Relaxed structures: Zn2GeO4

In Zn2GeO4, every Zn atom was replaced by Mg or Cd. Each began in the structure of Zn2GeO4, and the atoms and the lattice relaxed within its symmetry.

Zn2GeO4 (I-42m), relaxed in PBEsol+D3(BJ) (GPAW):
{"group": "I-42m", "cell": {"a": 4.694, "c": 8.178}, "sites": [["Ge", "2a", 0, 0, 0], ["O", "8i", 0.2183, 0.2183, 0.8745], ["Zn", "4d", 0, 0.5, 0.25]]}

Zn2GeO4 (I-42m), relaxed in OFR2 (VASP):
{"group": "I-42m", "cell": {"a": 4.732, "c": 8.153}, "sites": [["Ge", "2a", 0, 0, 0], ["O", "8i", 0.2151, 0.2151, 0.8742], ["Zn", "4d", 0, 0.5, 0.25]]}

Zn2GeO4 (I-42m), relaxed in r2SCAN+D3(BJ)-ATM (our DFT code):
{"group": "I-42m", "cell": {"a": 4.73, "c": 8.117}, "sites": [["Ge", "2a", 0, 0, 0], ["O", "8i", 0.2128, 0.2128, 0.8737], ["Zn", "4d", 0, 0.5, 0.25]]}

Zn2GeO4 (I-42m), relaxed in B1WC (VASP):
{"group": "I-42m", "cell": {"a": 4.727, "c": 8.139}, "sites": [["Ge", "2a", 0, 0, 0], ["O", "8i", 0.2114, 0.2114, 0.8731], ["Zn", "4d", 0, 0.5, 0.25]]}

Zn2GeO4 (I-42m), relaxed in AM05 (SIESTA):
{"group": "I-42m", "cell": {"a": 4.759, "c": 8.156}, "sites": [["Ge", "2a", 0, 0, 0], ["O", "8i", 0.2177, 0.2177, 0.8748], ["Zn", "4d", 0, 0.5, 0.25]]}

Mg2GeO4 (I-42m), relaxed in PBEsol (our DFT code):
{"group": "I-42m", "cell": {"a": 4.884, "c": 7.87}, "sites": [["Ge", "2a", 0, 0, 0], ["Mg", "4d", 0, 0.5, 0.25], ["O", "8i", 0.2073, 0.2073, 0.8696]]}

Mg2GeO4 (I-42m), relaxed in OFR2 (VASP):
{"group": "I-42m", "cell": {"a": 4.847, "c": 7.876}, "sites": [["Ge", "2a", 0, 0, 0], ["Mg", "4d", 0, 0.5, 0.25], ["O", "8i", 0.2092, 0.2092, 0.8697]]}

Mg2GeO4 (I-42m), relaxed in B1WC (VASP):
{"group": "I-42m", "cell": {"a": 4.847, "c": 7.864}, "sites": [["Ge", "2a", 0, 0, 0], ["Mg", "4d", 0, 0.5, 0.25], ["O", "8i", 0.2064, 0.2064, 0.8695]]}

Mg2GeO4 (I-42m), relaxed in HSE06 (our DFT code):
{"group": "I-42m", "cell": {"a": 4.846, "c": 7.983}, "sites": [["Ge", "2a", 0, 0, 0], ["Mg", "4d", 0, 0.5, 0.25], ["O", "8i", 0.2053, 0.2053, 0.8696]]}

Mg2GeO4 (I-42m), relaxed in AM05 (SIESTA):
{"group": "I-42m", "cell": {"a": 4.952, "c": 7.835}, "sites": [["Ge", "2a", 0, 0, 0], ["Mg", "4d", 0, 0.5, 0.25], ["O", "8i", 0.2092, 0.2092, 0.8708]]}

Cd2GeO4 (I-42m), relaxed in PBEsol (our DFT code):
{"group": "I-42m", "cell": {"a": 5.352, "c": 7.861}, "sites": [["Cd", "4d", 0, 0.5, 0.25], ["Ge", "2a", 0, 0, 0], ["O", "8i", 0.1962, 0.1962, 0.8785]]}

Cd2GeO4 (I-42m), relaxed in PBEsol+D3(BJ) (GPAW):
{"group": "I-42m", "cell": {"a": 5.363, "c": 7.628}, "sites": [["Cd", "4d", 0, 0.5, 0.25], ["Ge", "2a", 0, 0, 0], ["O", "8i", 0.1999, 0.1999, 0.8788]]}

Cd2GeO4 (I-42m), relaxed in OFR2 (VASP):
{"group": "I-42m", "cell": {"a": 5.391, "c": 7.759}, "sites": [["Cd", "4d", 0, 0.5, 0.25], ["Ge", "2a", 0, 0, 0], ["O", "8i", 0.1966, 0.1966, 0.8793]]}

Cd2GeO4 (I-42m), relaxed in r2SCAN+D3(BJ)-ATM (our DFT code):
{"group": "I-42m", "cell": {"a": 5.389, "c": 7.707}, "sites": [["Cd", "4d", 0, 0.5, 0.25], ["Ge", "2a", 0, 0, 0], ["O", "8i", 0.1946, 0.1946, 0.8783]]}

Cd2GeO4 (I-42m), relaxed in B1WC (VASP):
{"group": "I-42m", "cell": {"a": 5.339, "c": 7.888}, "sites": [["Cd", "4d", 0, 0.5, 0.25], ["Ge", "2a", 0, 0, 0], ["O", "8i", 0.1939, 0.1939, 0.8783]]}

Cd2GeO4 (I-42m), relaxed in HSE06 (our DFT code):
{"group": "I-42m", "cell": {"a": 5.343, "c": 8.037}, "sites": [["Cd", "4d", 0, 0.5, 0.25], ["Ge", "2a", 0, 0, 0], ["O", "8i", 0.1922, 0.1922, 0.8779]]}

Cd2GeO4 (I-42m), relaxed in AM05 (SIESTA):
{"group": "I-42m", "cell": {"a": 5.391, "c": 7.845}, "sites": [["Cd", "4d", 0, 0.5, 0.25], ["Ge", "2a", 0, 0, 0], ["O", "8i", 0.2007, 0.2007, 0.8821]]}
